Relaxed structures: Nb2Se

Films of Nb2Se with (100) faces were cut to different thicknesses. Each has the bulk's composition, and bare surfaces. The in-plane lattice was held at the bulk's, and all atoms relaxed.

Nb2Se (C2/m), relaxed in r2SCAN:
{"group": "C2/m", "cell": {"a": 14.053, "b": 3.437, "c": 9.338, "beta": 92.43}, "sites": [["Nb", "4i", 0.0849, 0, 0.398], ["Nb", "4i", 0.086, 0.5, 0.6455], ["Nb", "4i", 0.2172, 0, 0.1224], ["Nb", "4i", 0.2433, 0.5, 0.3771], ["Se", "4i", 0.0766, 0.5, 0.1852], ["Se", "4i", 0.1402, 0, 0.8591]]}

The (100) surface of Nb2Se (C2/m), 6.9 Å film, relaxed in r2SCAN:
12
Lattice="3.4364 0 0 0 9.3393 0 0 0 17.8701" pbc="T T F"
Se 1.718 1.693 6.481
Nb 0 3.755 6.598
Nb 1.718 5.911 6.913
Se 0 7.93 7.364
Nb 0 0.992 8.447
Nb 1.718 3.382 8.761
Nb 0 5.667 9.109
Nb 1.718 8.057 9.423
Se 1.718 1.119 10.507
Nb 0 3.138 10.958
Nb 1.718 5.295 11.272
Se 0 7.356 11.389

The (100) surface of Nb2Se (C2/m), 6.9 Å film, relaxed in PBEsol:
12
Lattice="3.3953 0 0 0 9.259 0 0 0 17.8701" pbc="T T F"
Se 1.698 1.675 6.493
Nb 0 3.723 6.616
Nb 1.698 5.879 6.942
Se 0 7.884 7.383
Nb 0 1.002 8.436
Nb 1.698 3.357 8.758
Nb 0 5.614 9.112
Nb 1.698 7.969 9.434
Se 1.698 1.087 10.487
Nb 0 3.093 10.928
Nb 1.698 5.249 11.254
Se 0 7.297 11.378

The (100) surface of Nb2Se (C2/m), 13.9 Å film, relaxed in r2SCAN:
24
Lattice="3.4364 0 0 0 9.3393 0 0 0 24.8043" pbc="T T F"
Se 1.718 1.671 6.428
Nb 0 3.686 6.601
Nb 1.718 5.862 6.887
Se 0 7.899 7.262
Nb 0 0.943 8.404
Nb 1.718 3.345 8.776
Nb 0 5.634 9.035
Nb 1.718 8.021 9.322
Se 1.718 1.082 10.404
Nb 0 3.037 11.202
Nb 1.718 5.373 11.237
Se 0 7.37 11.321
Se 0 1.389 13.484
Nb 1.718 3.386 13.567
Nb 0 5.723 13.602
Se 1.718 7.677 14.4
Nb 1.718 0.738 15.482
Nb 0 3.125 15.769
Nb 1.718 5.414 16.029
Nb 0 7.816 16.4
Se 0 0.861 17.542
Nb 1.718 2.897 17.917
Nb 0 5.074 18.204
Se 1.718 7.088 18.376

The (100) surface of Nb2Se (C2/m), 13.9 Å film, relaxed in PBEsol:
24
Lattice="3.3953 0 0 0 9.259 0 0 0 24.8043" pbc="T T F"
Se 1.698 1.647 6.489
Nb 0 3.655 6.658
Nb 1.698 5.819 6.949
Se 0 7.847 7.327
Nb 0 0.953 8.445
Nb 1.698 3.315 8.816
Nb 0 5.584 9.075
Nb 1.698 7.94 9.375
Se 1.698 1.06 10.443
Nb 0 2.996 11.21
Nb 1.698 5.334 11.254
Se 0 7.324 11.356
Se 0 1.36 13.449
Nb 1.698 3.35 13.551
Nb 0 5.688 13.594
Se 1.698 7.624 14.361
Nb 1.698 0.744 15.43
Nb 0 3.1 15.729
Nb 1.698 5.369 15.988
Nb 0 7.731 16.36
Se 0 0.837 17.478
Nb 1.698 2.865 17.855
Nb 0 5.03 18.147
Se 1.698 7.037 18.315

The (100) surface of Nb2Se (C2/m), 20.8 Å film, relaxed in r2SCAN:
36
Lattice="3.4364 0 0 0 9.3393 0 0 0 31.7385" pbc="T T F"
Se 1.718 1.705 6.384
Nb 0 3.719 6.549
Nb 1.718 5.891 6.839
Se 0 7.929 7.22
Nb 0 0.974 8.357
Nb 1.718 3.371 8.726
Nb 0 5.659 8.993
Nb 1.718 8.048 9.278
Se 1.718 1.111 10.357
Nb 0 3.065 11.163
Nb 1.718 5.392 11.192
Se 0 7.392 11.272
Se 0 1.4 13.422
Nb 1.718 3.382 13.547
Nb 0 5.701 13.578
Se 1.718 7.66 14.334
Nb 1.718 0.736 15.395
Nb 0 3.09 15.777
Nb 1.718 5.379 15.961
Nb 0 7.733 16.344
Se 0 0.81 17.404
Nb 1.718 2.768 18.161
Nb 0 5.087 18.192
Se 1.718 7.07 18.316
Se 1.718 1.077 20.467
Nb 0 3.077 20.547
Nb 1.718 5.404 20.576
Se 0 7.358 21.381
Nb 0 0.421 22.461
Nb 1.718 2.81 22.746
Nb 0 5.098 23.013
Nb 1.718 7.495 23.381
Se 1.718 0.54 24.519
Nb 0 2.578 24.899
Nb 1.718 4.75 25.189
Se 0 6.764 25.355

The (100) surface of Nb2Se (C2/m), 20.8 Å film, relaxed in PBEsol:
36
Lattice="3.3953 0 0 0 9.259 0 0 0 31.7385" pbc="T T F"
Se 1.698 1.674 6.488
Nb 0 3.68 6.648
Nb 1.698 5.841 6.947
Se 0 7.87 7.328
Nb 0 0.976 8.441
Nb 1.698 3.333 8.811
Nb 0 5.599 9.078
Nb 1.698 7.955 9.377
Se 1.698 1.077 10.438
Nb 0 3.013 11.213
Nb 1.698 5.343 11.253
Se 0 7.337 11.355
Se 0 1.366 13.428
Nb 1.698 3.341 13.57
Nb 0 5.659 13.608
Se 1.698 7.604 14.344
Nb 1.698 0.737 15.39
Nb 0 3.066 15.776
Nb 1.698 5.331 15.962
Nb 0 7.66 16.349
Se 0 0.793 17.394
Nb 1.698 2.738 18.131
Nb 0 5.056 18.169
Se 1.698 7.031 18.311
Se 1.698 1.06 20.384
Nb 0 3.054 20.485
Nb 1.698 5.384 20.526
Se 0 7.319 21.3
Nb 0 0.442 22.362
Nb 1.698 2.797 22.661
Nb 0 5.064 22.927
Nb 1.698 7.421 23.298
Se 1.698 0.527 24.41
Nb 0 2.556 24.791
Nb 1.698 4.717 25.091
Se 0 6.723 25.25
